Monoclinic Fe2CoNiB2 from first principles

Fe2CoNiB2 was derived from Fe3NiB2 (Fmm2; itself made from Fe2B by substitution) by replacing 33.3% of the Fe by Co in an ordered pattern.

Structure relaxed by PBEsol in the program VASP. Also run on that structure: SCAN (VASP). Relaxed separately: the machine-learned potential PET-OMat-S.

Computing times, on virtual CPUs of a shared server
Method | k-points | One run
PBEsol (VASP) | 11×11×11 | 2.7 min on 8 CPUs
SCAN (VASP) | 11×11×11 | 10 min on 16 CPUs
PET-OMat-S | n/a | under 1 s on 1 CPU
One run is the wall time to compute the 6-atom cell from scratch, at fixed geometry with those k-points, plus any analysis of its bands, orbitals and charges, which differs between methods.

The density of states is a broadened average over interpolated bands, and can be 20% or more from the value at the Fermi level itself. Bulk Fe2CoNiB2 was computed with parallel spins. At its relaxed geometry under PBEsol, the lower of two antiparallel starts ends about 40 meV per magnetic atom higher, and no other order was tried.

data_Fe2CoNiB2
_symmetry_space_group_name_H-M 'Cm'
_symmetry_Int_Tables_number 8
_cell_length_a 7.039
_cell_length_b 4.157
_cell_length_c 4.979
_cell_angle_alpha 90
_cell_angle_beta 134.95
_cell_angle_gamma 90
loop_
_atom_site_label
_atom_site_fract_x
_atom_site_fract_y
_atom_site_fract_z
B1 0.4991 0.2536 0.4985
Co1 0.1611 0 0.3292
Fe1 0.6645 0 0.9945
Fe2 0.8369 0 0.6725
Ni1 0.3393 0 0.0068

At 0 K, PET-OMat-S finds no imaginary vibration in a supercell of 48 atoms. Its PBEsol energy of mixing from Fe3NiB2 and Co3NiB2 in the Fmm2 structure is +6 meV/atom.

Formation energy (eV/atom): PBEsol gives −0.317, PET-OMat-S gives −0.261
Spin moment per atom (μB): PBEsol gives 0.84, SCAN gives 1.08
Volume per atom (Å³): PBEsol gives 8.59, PET-OMat-S gives 8.89
Bulk modulus (GPa): PET-OMat-S gives 238
Density of states within 0.4 eV of E_F (states/eV per atom): PBEsol gives 0.87, SCAN gives 0.51

It has no band gap in PBEsol, and the states at the Fermi level are mainly Fe d and Co d.